Relaxed structures: Mn4Co5Ni

The amount of Fe in Mn4Co5Ni was varied, by putting it in place of one Mn atom (14-fold site) in cells of 20 and 10 atoms. In each cell the atoms and the lattice relaxed.

Mn4Co5Ni (P4/mmm), spin-polarized, relaxed in HSE12 (our DFT code) (doubtful):
{"group": "P4/mmm", "cell": {"a": 3.033, "c": 14.98}, "sites": [["Co", "1b", 0, 0, 0.5], ["Co", "2g", 0, 0, 0.0883], ["Co", "2g", 0, 0, 0.2914], ["Mn", "2h", 0.5, 0.5, 0.1913], ["Mn", "2h", 0.5, 0.5, 0.3884], ["Ni", "1c", 0.5, 0.5, 0]]}

Mn4Co5Ni (P4/mmm), spin-polarized, relaxed in vdW-DF2 (SIESTA):
{"group": "P4/mmm", "cell": {"a": 2.928, "c": 14.611}, "sites": [["Co", "1b", 0, 0, 0.5], ["Co", "2g", 0, 0, 0.0972], ["Co", "2g", 0, 0, 0.3], ["Mn", "2h", 0.5, 0.5, 0.2002], ["Mn", "2h", 0.5, 0.5, 0.4], ["Ni", "1c", 0.5, 0.5, 0]]}

Fe substituting for Mn (14-fold site) in Mn4Co5Ni (P4/mmm), 12.5% Fe, spin-polarized, relaxed in r2SCAN (our DFT code):
20
Lattice="-2.8489 2.8489 0 -2.8489 -2.8489 0 0 -2.8489 14.1422" pbc="T T T"
Ni -4.273 -1.424 0.01
Ni -1.424 -1.424 0.007
Co -2.849 -2.849 1.359
Co -2.849 0 1.359
Mn -4.273 -1.424 2.806
Fe -1.424 -1.424 2.818
Co -2.849 -2.849 4.193
Co -2.849 0 4.193
Mn -4.273 -1.424 5.651
Mn -1.424 -1.424 5.658
Co -2.849 -2.849 7.078
Co -2.849 0 7.078
Mn -4.273 -1.424 8.487
Mn -1.424 -1.424 8.489
Co -2.849 -2.849 9.901
Co -2.849 0 9.901
Mn -4.273 -1.424 11.321
Mn -1.424 -1.424 11.32
Co -2.849 -2.849 12.826
Co -2.849 0 12.826

Fe substituting for Mn (14-fold site) in Mn4Co5Ni (P4/mmm), 12.5% Fe, spin-polarized, relaxed in PBEsol (our DFT code):
20
Lattice="-2.8025 2.8025 0 -2.8025 -2.8025 0 0 -2.8025 13.9596" pbc="T T T"
Ni -1.401 -1.401 -0.001
Ni -1.401 1.401 0.002
Co -2.803 -2.803 1.398
Co -2.803 0 1.398
Fe -1.401 -1.401 2.744
Mn -4.204 -1.401 2.765
Co -2.803 -2.803 4.169
Co -2.803 0 4.169
Mn -4.204 -1.401 5.574
Mn -1.401 -1.401 5.576
Co -2.803 -2.803 6.979
Co -2.803 0 6.979
Mn -4.204 -1.401 8.391
Mn -1.401 -1.401 8.391
Co -2.803 -2.803 9.798
Co -2.803 0 9.798
Mn -4.204 -1.401 11.207
Mn -1.401 -1.401 11.203
Co -2.803 -2.803 12.548
Co -2.803 0 12.548

Fe substituting for Mn (14-fold site) in Mn4Co5Ni (P4/mmm), 25% Fe, spin-polarized, relaxed in r2SCAN (our DFT code):
10
Lattice="2.8491 0 0 0 2.8491 0 0 0 14.1115" pbc="T T T"
Ni 1.425 1.425 0.012
Co 0 0 1.389
Fe 1.425 1.425 2.791
Co 0 0 4.141
Mn 1.425 1.425 5.642
Co 0 0 7.061
Mn 1.425 1.425 8.47
Co 0 0 9.884
Mn 1.425 1.425 11.299
Co 0 0 12.813

Fe substituting for Mn (14-fold site) in Mn4Co5Ni (P4/mmm), 25% Fe, spin-polarized, relaxed in PBEsol (our DFT code):
10
Lattice="2.8061 0 0 0 2.8061 0 0 0 13.8865" pbc="T T T"
Ni 1.403 1.403 0.002
Co 0 0 1.4
Fe 1.403 1.403 2.723
Co 0 0 4.127
Mn 1.403 1.403 5.544
Co 0 0 6.943
Mn 1.403 1.403 8.351
Co 0 0 9.755
Mn 1.403 1.403 11.159
Co 0 0 12.485

Fe substituting for Mn (14-fold site) in Mn4Co5Ni (P4/mmm), 25% Fe, spin-polarized, relaxed in vdW-DF2 (SIESTA):
10
Lattice="2.928 0 0 0 2.928 0 0 0 14.5669" pbc="T T T"
Ni 1.464 1.464 0.002
Co 0 0 1.474
Fe 1.464 1.464 2.884
Co 0 0 4.303
Mn 1.464 1.464 5.825
Co 0 0 7.281
Mn 1.464 1.464 8.742
Co 0 0 10.206
Mn 1.464 1.464 11.66
Co 0 0 13.174
